Relaxed structures: ScPd5Sb

One point defect at a time was put into ScPd5Sb: Pd vacancy (12-fold site); Sc-on-Pd antisite (10-fold site); Sc-on-Sb antisite. The perfect cell has 28 atoms. Its lattice was held, and the atoms relaxed.

A neutral Pd vacancy (12-fold site) in ScPd5Sb (P4/mmm), 28-atom cell, relaxed in r2SCAN (VASP):
{"group": "I4/mmm", "cell": {"a": 8.106, "c": 14.648}, "sites": [["Pd", "2b", 0, 0, 0.5], ["Pd", "4c", 0, 0.5, 0], ["Pd", "16n", 0, 0.2478, 0.1318], ["Pd", "16n", 0, 0.2506, 0.3678], ["Sb", "4d", 0, 0.5, 0.25], ["Sb", "4e", 0, 0, 0.2503], ["Sc", "8h", 0.2472, 0.2472, 0]]}

A neutral Pd vacancy (12-fold site) in ScPd5Sb (P4/mmm), 28-atom cell, relaxed in PBEsol (Quantum ESPRESSO):
{"group": "I4/mmm", "cell": {"a": 8.03, "c": 14.583}, "sites": [["Pd", "2b", 0, 0, 0.5], ["Pd", "4c", 0, 0.5, 0], ["Pd", "16n", 0, 0.2479, 0.1311], ["Pd", "16n", 0, 0.2505, 0.3684], ["Sb", "4d", 0, 0.5, 0.25], ["Sb", "4e", 0, 0, 0.2502], ["Sc", "8h", 0.247, 0.247, 0]]}

A neutral Sc-on-Pd antisite (10-fold site) in ScPd5Sb (P4/mmm), 28-atom cell, relaxed in r2SCAN (VASP):
28
Lattice="0 8.1064 0 -8.1064 0 0 4.0532 4.0532 7.3239" pbc="T T T"
Pd -6.153 2.027 0.001
Pd -1.953 2.027 0.001
Pd -6.051 6.08 0.02
Pd -2.055 6.08 0.02
Pd -4.053 2.027 1.865
Pd -6.109 4.032 1.938
Pd -1.997 4.032 1.938
Pd 0 6.08 1.929
Pd -6.109 8.127 1.938
Pd -1.997 8.127 1.938
Pd -4.053 6.08 1.959
Sc 0 2.027 2.05
Sb -2.014 6.08 3.639
Sb 2.014 6.08 3.639
Sb -5.957 10.133 3.744
Sb -2.15 10.133 3.744
Pd -4.053 6.08 5.335
Pd -2.011 4.076 5.394
Pd 2.011 4.076 5.394
Pd 0 6.08 5.385
Pd -2.011 8.084 5.394
Pd 2.011 8.084 5.394
Pd -4.053 10.133 5.446
Pd 0 10.133 5.38
Sc -4.053 8.19 7.212
Sc -4.053 12.076 7.212
Sc 0 4.056 7.314
Sc 0 8.104 7.314

A neutral Sc-on-Pd antisite (10-fold site) in ScPd5Sb (P4/mmm), 28-atom cell, relaxed in PBEsol (Quantum ESPRESSO):
28
Lattice="0 8.0297 0 -8.0297 0 0 4.0149 4.0149 7.2915" pbc="T T T"
Pd -5.991 6.022 0.019
Pd -2.038 6.022 0.019
Pd -4.015 2.007 1.836
Pd -6.049 3.993 1.922
Pd -1.981 3.993 1.922
Pd -4.015 6.022 1.943
Pd 0 6.022 1.908
Pd -6.049 8.052 1.922
Pd -1.981 8.052 1.922
Sc 0 2.007 2.048
Sb -1.993 6.022 3.624
Sb 1.993 6.022 3.624
Sb -5.886 10.037 3.721
Sb -2.143 10.037 3.721
Pd -4.015 6.022 5.32
Pd 0 10.037 5.346
Pd -1.994 4.035 5.378
Pd 1.994 4.035 5.378
Pd 0 6.022 5.374
Pd -1.994 8.01 5.378
Pd 1.994 8.01 5.378
Pd -4.015 10.037 5.448
Sc -4.015 8.102 7.189
Sc -4.015 11.972 7.189
Sc 0 4.011 7.278
Pd -2.079 6.022 7.29
Pd 2.079 6.022 7.29
Sc 0 8.033 7.278

A neutral Sc-on-Sb antisite in ScPd5Sb (P4/mmm), 28-atom cell, relaxed in r2SCAN (VASP):
{"group": "I4/mmm", "cell": {"a": 8.106, "c": 14.648}, "sites": [["Pd", "4d", 0, 0.5, 0.25], ["Pd", "4e", 0, 0, 0.252], ["Pd", "16n", 0, 0.2495, 0.116], ["Pd", "16n", 0, 0.2505, 0.3827], ["Sb", "2a", 0, 0, 0], ["Sb", "4c", 0, 0.5, 0], ["Sc", "2b", 0, 0, 0.5], ["Sc", "8f", 0.25, 0.25, 0.25]]}

A neutral Sc-on-Sb antisite in ScPd5Sb (P4/mmm), 28-atom cell, relaxed in PBEsol (Quantum ESPRESSO):
{"group": "I4/mmm", "cell": {"a": 8.03, "c": 14.583}, "sites": [["Pd", "4d", 0, 0.5, 0.25], ["Pd", "4e", 0, 0, 0.2517], ["Pd", "16n", 0, 0.2497, 0.1167], ["Pd", "16n", 0, 0.2501, 0.3824], ["Sb", "2a", 0, 0, 0], ["Sb", "4c", 0, 0.5, 0], ["Sc", "2b", 0, 0, 0.5], ["Sc", "8f", 0.25, 0.25, 0.25]]}
